Relaxed structures: In2GaAlP4

Films of In2GaAlP4 with (010) faces were cut to different thicknesses. Each has the bulk's composition, and bare surfaces. Indices refer to the conventional cell of the ordered crystal (Cm). The in-plane lattice was held at the bulk's, and all atoms relaxed.

In2GaAlP4 (Cm), relaxed in r2SCAN:
{"group": "Cm", "cell": {"a": 13.306, "b": 4.008, "c": 6.976, "beta": 99.88}, "sites": [["Al", "2a", 0.4971, 0.5, 0.9949], ["Ga", "2a", 0.2522, 0, 0.7554], ["In", "2a", 0.0026, 0.5, 0.5074], ["In", "2a", 0.2479, 0.5, 0.2443], ["P", "2a", 0.178, 0, 0.0413], ["P", "2a", 0.197, 0.5, 0.5806], ["P", "2a", 0.4334, 0, 0.8278], ["P", "2a", 0.4418, 0.5, 0.2983]]}

In2GaAlP4 (Cm), relaxed in r2SCAN+D4:
{"group": "Cm", "cell": {"a": 13.261, "b": 3.995, "c": 6.953, "beta": 99.88}, "sites": [["Al", "2a", 0.4971, 0.5, 0.9948], ["Ga", "2a", 0.2522, 0, 0.7553], ["In", "2a", 0.0026, 0.5, 0.5076], ["In", "2a", 0.2479, 0.5, 0.2443], ["P", "2a", 0.178, 0, 0.0412], ["P", "2a", 0.197, 0.5, 0.5806], ["P", "2a", 0.4334, 0, 0.8278], ["P", "2a", 0.4419, 0.5, 0.2984]]}

The (010) surface of In2GaAlP4 (Cm), 4.0 Å film, relaxed in r2SCAN:
16
Lattice="6.9763 0.0028 0 -2.2873 13.1077 0 0 0 14.9984" pbc="T T F"
P 3.789 7.359 6.204
P 1.264 10.697 6.165
P 1.233 1.079 6.394
P 6.114 4.301 6.448
In 3.373 9.68 7.065
Al 5.679 6.462 7.211
In 0.985 12.959 7.216
Ga 0.98 3.184 7.333
Ga -0.164 9.738 7.665
In 2.128 6.405 7.782
Al 4.535 13.016 7.788
In 4.517 3.126 7.934
P 0.089 7.633 8.604
P 4.971 10.855 8.55
P 4.933 0.805 8.795
P 2.407 4.143 8.834

The (010) surface of In2GaAlP4 (Cm), 4.0 Å film, relaxed in PBEsol:
16
Lattice="6.9469 0 0 -2.2827 13.0651 0 0 0 14.9984" pbc="T T F"
P 3.768 7.338 6.193
P 1.261 10.664 6.158
P 1.233 1.075 6.364
P 6.089 4.285 6.425
In 3.355 9.646 7.084
Al 5.647 6.437 7.231
In 0.969 12.913 7.229
Ga 0.975 3.169 7.336
Ga -0.167 9.701 7.662
In 2.11 6.38 7.769
Al 4.505 12.969 7.768
In 4.496 3.114 7.914
P 0.092 7.608 8.634
P 4.947 10.817 8.573
P 4.909 0.806 8.806
P 2.403 4.132 8.841

The (010) surface of In2GaAlP4 (Cm), 6.0 Å film, relaxed in r2SCAN:
24
Lattice="6.9763 0.0028 0 -2.2873 13.1077 0 0 0 16.9968" pbc="T T F"
P 3.677 7.276 6.227
P 5.952 4.22 6.265
P 1.075 10.513 6.326
P 0.989 0.917 6.367
In 3.422 9.71 6.777
In 0.949 12.979 6.786
Ga 0.939 3.174 6.893
Al 5.743 6.454 6.882
Al 0.159 0.165 8.498
P 4.86 0.859 8.498
In 4.868 3.415 8.498
P 2.394 4.108 8.498
In 2.552 6.659 8.498
P 0.11 7.537 8.498
Ga 0.187 9.956 8.498
P 4.94 10.867 8.498
Ga 0.939 3.174 10.104
Al 5.743 6.454 10.114
In 3.422 9.71 10.22
In 0.949 12.979 10.211
P 0.989 0.917 10.63
P 5.952 4.22 10.732
P 1.075 10.513 10.67
P 3.677 7.276 10.77

The (010) surface of In2GaAlP4 (Cm), 6.0 Å film, relaxed in PBEsol:
24
Lattice="6.9469 0 0 -2.2827 13.0651 0 0 0 16.9968" pbc="T T F"
P 3.647 7.246 6.22
P 5.913 4.195 6.257
P 1.061 10.473 6.321
P 0.975 0.908 6.354
In 3.401 9.673 6.797
In 0.932 12.931 6.806
Ga 0.932 3.161 6.906
Al 5.714 6.428 6.903
Al 0.173 0.176 8.498
P 4.842 0.861 8.498
In 4.861 3.412 8.498
P 2.393 4.102 8.498
In 2.558 6.646 8.498
P 0.127 7.523 8.498
Ga 0.198 9.934 8.498
P 4.924 10.832 8.498
Ga 0.932 3.161 10.091
Al 5.714 6.428 10.094
In 3.401 9.673 10.2
In 0.932 12.931 10.191
P 0.975 0.908 10.643
P 5.913 4.195 10.74
P 1.061 10.473 10.676
P 3.647 7.246 10.777

The (010) surface of In2GaAlP4 (Cm), 8.0 Å film, relaxed in r2SCAN:
32
Lattice="6.9763 0.0028 0 -2.2873 13.1077 0 0 0 18.9953" pbc="T T F"
P 3.651 7.265 6.187
P 5.975 4.222 6.265
P 1.058 10.508 6.303
P 1.021 0.927 6.359
In 3.361 9.668 6.865
In 0.931 12.943 6.911
Ga 0.918 3.148 7.014
Al 5.666 6.419 6.976
In 2.423 6.605 8.333
Al 0.128 0.117 8.392
In 4.804 3.376 8.375
Ga 0.096 9.889 8.374
P 4.853 0.835 8.536
P 4.889 10.838 8.492
P 2.349 4.07 8.596
P 0.02 7.501 8.564
P 1.164 0.947 10.431
P 1.205 10.624 10.399
P 6.033 4.284 10.503
P 3.71 7.389 10.459
Ga 1.24 3.335 10.621
Al -1.016 6.671 10.603
In 3.661 9.93 10.62
In 3.567 0.051 10.663
Ga -0.225 9.702 11.981
Al 4.523 12.973 12.019
In 4.505 3.114 12.13
In 2.074 6.389 12.084
P -0.122 7.481 12.636
P 2.201 3.954 12.692
P 4.831 10.775 12.73
P 4.794 0.711 12.808

The (010) surface of In2GaAlP4 (Cm), 8.0 Å film, relaxed in PBEsol:
32
Lattice="6.9469 0 0 -2.2827 13.0651 0 0 0 18.9953" pbc="T T F"
P 3.621 7.236 6.188
P 1.014 0.92 6.339
P 5.937 4.198 6.259
P 1.047 10.47 6.302
In 3.338 9.628 6.898
In 0.913 12.895 6.938
Ga 0.908 3.133 7.03
Al 5.629 6.388 7.013
In 2.415 6.586 8.339
Al 0.138 0.124 8.384
In 4.789 3.368 8.379
Ga 0.101 9.862 8.378
P 4.836 0.835 8.543
P 4.87 10.803 8.503
P 2.344 4.06 8.602
P 0.027 7.483 8.583
P 1.169 0.951 10.413
P 1.203 10.593 10.393
P 6.011 4.271 10.492
P 3.695 7.367 10.452
Ga 1.243 3.329 10.617
Al -1.003 6.656 10.611
In 3.648 9.901 10.617
In 3.557 0.053 10.656
Ga -0.234 9.666 11.965
Al 4.488 12.921 11.982
In 4.479 3.095 12.097
In 2.055 6.363 12.057
P 2.189 3.938 12.693
P -0.128 7.453 12.657
P 4.795 10.731 12.736
P 4.762 0.703 12.807

The (010) surface of In2GaAlP4 (Cm), 10.0 Å film, relaxed in r2SCAN:
40
Lattice="6.9763 0.0028 0 -2.2873 13.1077 0 0 0 20.9937" pbc="T T F"
P 5.941 4.209 6.25
P 3.632 7.241 6.201
P 1.032 10.467 6.349
P 0.97 0.903 6.383
In 3.353 9.646 6.845
In 0.885 12.914 6.861
Ga 0.883 3.138 6.979
Al 5.661 6.41 6.953
Al 0.101 0.111 8.443
In 4.788 3.369 8.387
In 2.438 6.601 8.386
P 4.827 0.828 8.452
P 2.335 4.061 8.542
P 0.033 7.495 8.53
Ga 0.102 9.883 8.457
P 4.894 10.836 8.453
In 3.508 0.051 10.497
P 1.084 0.917 10.497
Ga 1.198 3.308 10.497
P 5.988 4.252 10.497
Al -1.014 6.635 10.497
P 3.702 7.368 10.497
In 3.644 9.926 10.497
P 1.161 10.592 10.497
P 4.827 0.828 12.541
P 2.335 4.061 12.452
P 0.033 7.495 12.464
Ga 0.102 9.883 12.537
P 4.894 10.836 12.541
Al 0.101 0.111 12.551
In 4.788 3.369 12.607
In 2.438 6.601 12.607
Ga 0.883 3.138 14.015
Al 5.661 6.41 14.041
In 3.353 9.646 14.149
In 0.885 12.914 14.132
P 0.97 0.903 14.611
P 1.032 10.467 14.645
P 5.941 4.209 14.744
P 3.632 7.241 14.793

The (010) surface of In2GaAlP4 (Cm), 10.0 Å film, relaxed in PBEsol:
40
Lattice="6.9469 0 0 -2.2827 13.0651 0 0 0 20.9937" pbc="T T F"
P 5.899 4.183 6.247
P 3.601 7.21 6.202
P 0.955 0.893 6.375
P 1.02 10.428 6.353
In 3.33 9.605 6.878
In 0.864 12.864 6.895
Ga 0.869 3.122 7
Al 5.624 6.379 6.986
Al 0.108 0.116 8.448
In 4.772 3.361 8.394
In 2.433 6.582 8.394
P 4.807 0.829 8.459
P 2.33 4.053 8.548
P 0.042 7.477 8.538
Ga 0.109 9.857 8.466
P 4.876 10.799 8.461
In 3.496 0.052 10.497
P 1.084 0.917 10.497
Ga 1.198 3.301 10.497
P 5.962 4.235 10.497
Al -1.004 6.616 10.497
P 3.685 7.344 10.497
In 3.63 9.894 10.497
P 1.159 10.562 10.497
P 2.33 4.053 12.445
Al 0.108 0.116 12.546
P 4.807 0.829 12.535
P 0.042 7.477 12.455
Ga 0.109 9.857 12.528
P 4.876 10.799 12.532
In 4.772 3.361 12.6
In 2.433 6.582 12.6
Ga 0.869 3.122 13.994
Al 5.624 6.379 14.008
In 3.33 9.605 14.116
In 0.864 12.864 14.099
P 0.955 0.893 14.619
P 1.02 10.428 14.641
P 5.899 4.183 14.746
P 3.601 7.21 14.792

The (010) surface of In2GaAlP4 (Cm), 10.0 Å film, relaxed in r2SCAN+D4:
40
Lattice="6.9534 0.0027 0 -2.2798 13.0638 0 0 0 20.9937" pbc="T T F"
P 3.616 7.214 6.203
P 5.92 4.193 6.252
P 0.963 0.897 6.385
P 1.024 10.429 6.353
In 3.343 9.615 6.85
In 0.884 12.871 6.866
Ga 0.881 3.127 6.985
Al 5.642 6.389 6.958
Al 0.103 0.112 8.447
In 4.774 3.36 8.391
In 2.43 6.58 8.391
P 4.811 0.826 8.458
P 2.328 4.048 8.547
P 0.032 7.47 8.535
Ga 0.104 9.851 8.463
P 4.878 10.8 8.459
In 3.496 0.052 10.497
P 1.081 0.914 10.497
Ga 1.196 3.298 10.497
P 5.969 4.238 10.497
Al -1.01 6.613 10.497
P 3.689 7.342 10.497
In 3.632 9.893 10.497
P 1.157 10.558 10.497
P 2.328 4.048 12.446
Al 0.103 0.112 12.546
P 4.811 0.826 12.536
P 0.032 7.47 12.459
Ga 0.104 9.851 12.531
P 4.878 10.8 12.535
In 4.774 3.36 12.603
In 2.43 6.58 12.603
Ga 0.881 3.127 14.009
Al 5.642 6.389 14.036
In 3.343 9.615 14.144
In 0.884 12.871 14.128
P 0.963 0.897 14.608
P 1.024 10.429 14.641
P 5.92 4.193 14.742
P 3.616 7.214 14.79
